Relaxed structures: Cs2KHSe2O8

In Cs2KHSe2O8, every Se atom was replaced by S or Te. Each began in the structure of Cs2KHSe2O8, and the atoms and the lattice relaxed within its symmetry.

Cs2KHSe2O8 (C2/m), relaxed in r2SCAN+D3(BJ)-ATM:
{"group": "C2/m", "cell": {"a": 10.774, "b": 6.086, "c": 8.388, "beta": 114.04}, "sites": [["Cs", "4i", 0.1997, 0, 0.6065], ["H", "2b", 0, 0.5, 0], ["K", "2a", 0, 0, 0], ["O", "4i", 0.1124, 0.5, 0.9994], ["O", "4i", 0.2283, 0.5, 0.7674], ["O", "8j", 0.0058, 0.2768, 0.2965], ["Se", "4i", 0.0827, 0.5, 0.784]]}

Cs2KHS2O8 (C2/m), relaxed in PBEsol:
{"group": "C2/m", "cell": {"a": 10.606, "b": 5.852, "c": 8.406, "beta": 114.97}, "sites": [["Cs", "4i", 0.1972, 0, 0.62], ["H", "2b", 0, 0.5, 0], ["K", "2a", 0, 0, 0], ["O", "4i", 0.1091, 0.5, 0.9859], ["O", "4i", 0.2108, 0.5, 0.7749], ["O", "8j", 0.0056, 0.2909, 0.2877], ["S", "4i", 0.0768, 0.5, 0.7881]]}

Cs2KHS2O8 (C2/m), relaxed in r2SCAN:
{"group": "C2/m", "cell": {"a": 10.593, "b": 5.906, "c": 8.326, "beta": 114.1}, "sites": [["Cs", "4i", 0.1984, 0, 0.6148], ["H", "2b", 0, 0.5, 0], ["K", "2a", 0, 0, 0], ["O", "4i", 0.1092, 0.5, 0.9863], ["O", "4i", 0.2124, 0.5, 0.7747], ["O", "8j", 0.002, 0.294, 0.2863], ["S", "4i", 0.0792, 0.5, 0.789]]}

Cs2KHS2O8 (C2/m), relaxed in r2SCAN+D3(BJ)-ATM:
{"group": "C2/m", "cell": {"a": 10.495, "b": 5.891, "c": 8.23, "beta": 113.78}, "sites": [["Cs", "4i", 0.1989, 0, 0.6115], ["H", "2b", 0, 0.5, 0], ["K", "2a", 0, 0, 0], ["O", "4i", 0.1108, 0.5, 0.9876], ["O", "4i", 0.2149, 0.5, 0.7728], ["O", "8j", 0.0008, 0.2936, 0.287], ["S", "4i", 0.0808, 0.5, 0.7884]]}

Cs2KHTe2O8 (C2/m), unstable to distortion according to a learned potential, relaxed in PBEsol:
{"group": "C2/m", "cell": {"a": 11.236, "b": 6.38, "c": 8.627, "beta": 115.98}, "sites": [["Cs", "4i", 0.198, 0, 0.6031], ["H", "2b", 0, 0.5, 0], ["K", "2a", 0, 0, 0], ["O", "4i", 0.1116, 0.5, 0.0096], ["O", "4i", 0.2415, 0.5, 0.7676], ["O", "8j", 0.0119, 0.2618, 0.3102], ["Te", "4i", 0.0834, 0.5, 0.7784]]}

Cs2KHTe2O8 (C2/m), unstable to distortion according to a learned potential, relaxed in r2SCAN:
{"group": "C2/m", "cell": {"a": 11.272, "b": 6.402, "c": 8.609, "beta": 115.44}, "sites": [["Cs", "4i", 0.1986, 0, 0.6005], ["H", "2b", 0, 0.5, 0], ["K", "2a", 0, 0, 0], ["O", "4i", 0.1107, 0.5, 0.0097], ["O", "4i", 0.2415, 0.5, 0.7694], ["O", "8j", 0.0092, 0.2639, 0.3074], ["Te", "4i", 0.0847, 0.5, 0.7805]]}

Cs2KHTe2O8 (C2/m), unstable to distortion according to a learned potential, relaxed in r2SCAN+D3(BJ)-ATM:
{"group": "C2/m", "cell": {"a": 11.183, "b": 6.354, "c": 8.534, "beta": 115.09}, "sites": [["Cs", "4i", 0.1996, 0, 0.5989], ["H", "2b", 0, 0.5, 0], ["K", "2a", 0, 0, 0], ["O", "4i", 0.1119, 0.5, 0.0112], ["O", "4i", 0.243, 0.5, 0.7666], ["O", "8j", 0.0085, 0.2622, 0.3069], ["Te", "4i", 0.0859, 0.5, 0.7804]]}

Cs2KHS2O8 (C2/m), held on the lattice of Cs2KHSe2O8, relaxed in HSE06:
{"group": "C2/m", "cell": {"a": 11.13, "b": 6.144, "c": 8.755, "beta": 116.26}, "sites": [["Cs", "4i", 0.1952, 0, 0.6379], ["H", "2b", 0, 0.5, 0], ["K", "2a", 0, 0, 0], ["O", "4i", 0.1011, 0.5, 0.9828], ["O", "4i", 0.2009, 0.5, 0.7886], ["O", "8j", 0.0062, 0.3024, 0.2813], ["S", "4i", 0.072, 0.5, 0.7942]]}

Cs2KHS2O8 (C2/m), held on the lattice of Cs2KHSe2O8, relaxed in PBEsol:
{"group": "C2/m", "cell": {"a": 10.857, "b": 6.075, "c": 8.52, "beta": 115.05}, "sites": [["Cs", "4i", 0.1967, 0, 0.6301], ["H", "2b", 0, 0.5, 0], ["K", "2a", 0, 0, 0], ["O", "4i", 0.1059, 0.5, 0.9843], ["O", "4i", 0.2057, 0.5, 0.777], ["O", "8j", 0.0062, 0.2982, 0.2862], ["S", "4i", 0.0743, 0.5, 0.7888]]}

Cs2KHS2O8 (C2/m), held on the lattice of Cs2KHSe2O8, relaxed in r2SCAN:
{"group": "C2/m", "cell": {"a": 10.862, "b": 6.114, "c": 8.47, "beta": 114.35}, "sites": [["Cs", "4i", 0.1975, 0, 0.624], ["H", "2b", 0, 0.5, 0], ["K", "2a", 0, 0, 0], ["O", "4i", 0.1055, 0.5, 0.9841], ["O", "4i", 0.2066, 0.5, 0.7771], ["O", "8j", 0.0033, 0.3006, 0.285], ["S", "4i", 0.076, 0.5, 0.7895]]}

Cs2KHS2O8 (C2/m), held on the lattice of Cs2KHSe2O8, relaxed in r2SCAN+D3(BJ)-ATM:
{"group": "C2/m", "cell": {"a": 10.774, "b": 6.087, "c": 8.387, "beta": 114.05}, "sites": [["Cs", "4i", 0.198, 0, 0.6199], ["H", "2b", 0, 0.5, 0], ["K", "2a", 0, 0, 0], ["O", "4i", 0.1068, 0.5, 0.9849], ["O", "4i", 0.2089, 0.5, 0.7755], ["O", "8j", 0.0022, 0.2998, 0.286], ["S", "4i", 0.0775, 0.5, 0.7889]]}
